Relaxed structures: Mg2FeH6

In Mg2FeH6, every Mg atom was replaced by Ca, Cu or Sr. Each began in the structure of Mg2FeH6, and the atoms and the lattice relaxed within its symmetry.

Mg2FeH6 (Fm-3m), relaxed in PBE (GPAW):
{"group": "Fm-3m", "cell": {"a": 6.399}, "sites": [["Fe", "4a", 0, 0, 0], ["H", "24e", 0, 0, 0.2446], ["Mg", "8c", 0.25, 0.25, 0.25]]}

Ca2FeH6 (Fm-3m), relaxed in PBE (GPAW):
{"group": "Fm-3m", "cell": {"a": 7.028}, "sites": [["Ca", "8c", 0.25, 0.25, 0.25], ["Fe", "4a", 0, 0, 0], ["H", "24e", 0, 0, 0.2286]]}

Cu2FeH6 (Fm-3m), spin-polarized, unstable to distortion according to a learned potential, relaxed in PBEsol (VASP):
{"group": "Fm-3m", "cell": {"a": 5.991}, "sites": [["Cu", "8c", 0.25, 0.25, 0.25], ["Fe", "4a", 0, 0, 0], ["H", "24e", 0, 0, 0.26]]}

Cu2FeH6 (Fm-3m), spin-polarized, unstable to distortion according to a learned potential, relaxed in r2SCAN (GPAW):
{"group": "Fm-3m", "cell": {"a": 6.112}, "sites": [["Cu", "8c", 0.25, 0.25, 0.25], ["Fe", "4a", 0, 0, 0], ["H", "24e", 0, 0, 0.2542]]}

Sr2FeH6 (Fm-3m), relaxed in PBE (GPAW):
{"group": "Fm-3m", "cell": {"a": 7.45}, "sites": [["Fe", "4a", 0, 0, 0], ["H", "24e", 0, 0, 0.2178], ["Sr", "8c", 0.25, 0.25, 0.25]]}
